Relaxed structures: Ge5Si3

Biaxial strain was applied to Ge5Si3 in the (001) plane. Positive strain is tensile. Indices refer to the conventional cell of the ordered crystal (Pm). On the hexagonal axes of the simpler crystal in which Si and Ge aren't told apart, (001) is of the type {10-10}. The atoms and the rest of the lattice relaxed, so that the only stress is the imposed one.

Ge5Si3 (Pm), +1.2% biaxial strain in the (001) plane, relaxed in r2SCAN:
{"group": "Pm", "cell": {"a": 6.565, "b": 3.977, "c": 6.764, "beta": 90.01}, "sites": [["Ge", "1a", 0.0641, 0, 0.3328], ["Ge", "1a", 0.4427, 0, 0.3326], ["Ge", "1a", 0.9347, 0, 0.6724], ["Ge", "1b", 0.4351, 0.5, 0.832], ["Ge", "1b", 0.9341, 0.5, 0.1631], ["Si", "1a", 0.563, 0, 0.6687], ["Si", "1b", 0.063, 0.5, 0.8325], ["Si", "1b", 0.5635, 0.5, 0.166]]}

Ge5Si3 (Pm), +1.2% biaxial strain in the (001) plane, relaxed in PBEsol:
{"group": "Pm", "cell": {"a": 6.553, "b": 3.976, "c": 6.753, "beta": 90.02}, "sites": [["Ge", "1a", 0.064, 0, 0.3327], ["Ge", "1a", 0.4428, 0, 0.3325], ["Ge", "1a", 0.9347, 0, 0.6729], ["Ge", "1b", 0.4351, 0.5, 0.8317], ["Ge", "1b", 0.9339, 0.5, 0.163], ["Si", "1a", 0.5631, 0, 0.6688], ["Si", "1b", 0.0632, 0.5, 0.8324], ["Si", "1b", 0.5633, 0.5, 0.1659]]}

Ge5Si3 (Pm), +1.2% biaxial strain in the (001) plane, relaxed in r2SCAN+rVV10:
{"group": "Pm", "cell": {"a": 6.549, "b": 3.966, "c": 6.744, "beta": 90.01}, "sites": [["Ge", "1a", 0.0642, 0, 0.3328], ["Ge", "1a", 0.4425, 0, 0.3326], ["Ge", "1a", 0.9346, 0, 0.6724], ["Ge", "1b", 0.435, 0.5, 0.832], ["Ge", "1b", 0.934, 0.5, 0.1632], ["Si", "1a", 0.5631, 0, 0.6687], ["Si", "1b", 0.0631, 0.5, 0.8324], ["Si", "1b", 0.5635, 0.5, 0.166]]}

Ge5Si3 (Pm), +2.4% biaxial strain in the (001) plane, relaxed in r2SCAN:
{"group": "Pm", "cell": {"a": 6.643, "b": 4.024, "c": 6.736, "beta": 90.02}, "sites": [["Ge", "1a", 0.0643, 0, 0.332], ["Ge", "1a", 0.4424, 0, 0.3318], ["Ge", "1a", 0.9344, 0, 0.6732], ["Ge", "1b", 0.4347, 0.5, 0.8313], ["Ge", "1b", 0.9337, 0.5, 0.1638], ["Si", "1a", 0.5634, 0, 0.6694], ["Si", "1b", 0.0633, 0.5, 0.8319], ["Si", "1b", 0.5638, 0.5, 0.1666]]}

Ge5Si3 (Pm), +2.4% biaxial strain in the (001) plane, relaxed in PBEsol:
{"group": "Pm", "cell": {"a": 6.631, "b": 4.023, "c": 6.716, "beta": 90.01}, "sites": [["Ge", "1a", 0.0644, 0, 0.3317], ["Ge", "1a", 0.4424, 0, 0.3315], ["Ge", "1a", 0.9344, 0, 0.674], ["Ge", "1b", 0.4347, 0.5, 0.8306], ["Ge", "1b", 0.9333, 0.5, 0.164], ["Si", "1a", 0.5636, 0, 0.6697], ["Si", "1b", 0.0636, 0.5, 0.8316], ["Si", "1b", 0.5637, 0.5, 0.1667]]}

Ge5Si3 (Pm), +2.4% biaxial strain in the (001) plane, relaxed in r2SCAN+rVV10:
{"group": "Pm", "cell": {"a": 6.627, "b": 4.013, "c": 6.714, "beta": 90.02}, "sites": [["Ge", "1a", 0.0645, 0, 0.332], ["Ge", "1a", 0.4422, 0, 0.3318], ["Ge", "1a", 0.9344, 0, 0.6733], ["Ge", "1b", 0.4347, 0.5, 0.8311], ["Ge", "1b", 0.9336, 0.5, 0.164], ["Si", "1a", 0.5635, 0, 0.6694], ["Si", "1b", 0.0634, 0.5, 0.8319], ["Si", "1b", 0.5638, 0.5, 0.1666]]}

Ge5Si3 (Pm), +3.6% biaxial strain in the (001) plane, relaxed in r2SCAN:
{"group": "Pm", "cell": {"a": 6.71, "b": 4.071, "c": 6.721, "beta": 90.02}, "sites": [["Ge", "1a", 0.3311, 0, 0.4422], ["Ge", "1a", 0.3312, 0, 0.0645], ["Ge", "1a", 0.674, 0, 0.9343], ["Ge", "1b", 0.1645, 0.5, 0.9333], ["Ge", "1b", 0.8306, 0.5, 0.4345], ["Si", "1a", 0.67, 0, 0.5636], ["Si", "1b", 0.1671, 0.5, 0.5641], ["Si", "1b", 0.8314, 0.5, 0.0634]]}

Ge5Si3 (Pm), +3.6% biaxial strain in the (001) plane, relaxed in PBEsol:
{"group": "Pm", "cell": {"a": 6.682, "b": 4.07, "c": 6.709, "beta": 90.03}, "sites": [["Ge", "1a", 0.325, 0, 0.9339], ["Ge", "1a", 0.6692, 0, 0.0649], ["Ge", "1a", 0.6693, 0, 0.4422], ["Ge", "1b", 0.17, 0.5, 0.4341], ["Ge", "1b", 0.835, 0.5, 0.933], ["Si", "1a", 0.3294, 0, 0.5639], ["Si", "1b", 0.1693, 0.5, 0.0637], ["Si", "1b", 0.8327, 0.5, 0.5643]]}

Ge5Si3 (Pm), +3.6% biaxial strain in the (001) plane, relaxed in r2SCAN+rVV10:
{"group": "Pm", "cell": {"a": 6.687, "b": 4.06, "c": 6.704, "beta": 90.02}, "sites": [["Ge", "1a", 0.331, 0, 0.4419], ["Ge", "1a", 0.3312, 0, 0.0646], ["Ge", "1a", 0.6741, 0, 0.9342], ["Ge", "1b", 0.1647, 0.5, 0.9332], ["Ge", "1b", 0.8304, 0.5, 0.4345], ["Si", "1a", 0.67, 0, 0.5638], ["Si", "1b", 0.1673, 0.5, 0.5641], ["Si", "1b", 0.8313, 0.5, 0.0636]]}

Ge5Si3 (Pm), +3.6% biaxial strain in the (001) plane, other dimensions held, relaxed in r2SCAN:
{"group": "Pm", "cell": {"a": 6.721, "b": 4.071, "c": 6.795, "beta": 90.01}, "sites": [["Ge", "1a", 0.0641, 0, 0.3319], ["Ge", "1a", 0.4425, 0, 0.3318], ["Ge", "1a", 0.9345, 0, 0.6732], ["Ge", "1b", 0.4348, 0.5, 0.8314], ["Ge", "1b", 0.9338, 0.5, 0.1638], ["Si", "1a", 0.5633, 0, 0.6694], ["Si", "1b", 0.063, 0.5, 0.832], ["Si", "1b", 0.5639, 0.5, 0.1666]]}

Ge5Si3 (Pm), +3.6% biaxial strain in the (001) plane, other dimensions held, relaxed in PBEsol:
{"group": "Pm", "cell": {"a": 6.709, "b": 4.07, "c": 6.788, "beta": 90.01}, "sites": [["Ge", "1a", 0.0642, 0, 0.3317], ["Ge", "1a", 0.4428, 0, 0.3314], ["Ge", "1a", 0.9344, 0, 0.6738], ["Ge", "1b", 0.4346, 0.5, 0.8309], ["Ge", "1b", 0.9336, 0.5, 0.1641], ["Si", "1a", 0.5634, 0, 0.6696], ["Si", "1b", 0.0632, 0.5, 0.8319], ["Si", "1b", 0.5638, 0.5, 0.1666]]}

Ge5Si3 (Pm), +3.6% biaxial strain in the (001) plane, other dimensions held, relaxed in r2SCAN+rVV10:
{"group": "Pm", "cell": {"a": 6.704, "b": 4.06, "c": 6.776, "beta": 90.01}, "sites": [["Ge", "1a", 0.0643, 0, 0.3318], ["Ge", "1a", 0.4423, 0, 0.3318], ["Ge", "1a", 0.9345, 0, 0.6732], ["Ge", "1b", 0.4348, 0.5, 0.8313], ["Ge", "1b", 0.9337, 0.5, 0.1639], ["Si", "1a", 0.5633, 0, 0.6694], ["Si", "1b", 0.0632, 0.5, 0.8319], ["Si", "1b", 0.5639, 0.5, 0.1667]]}
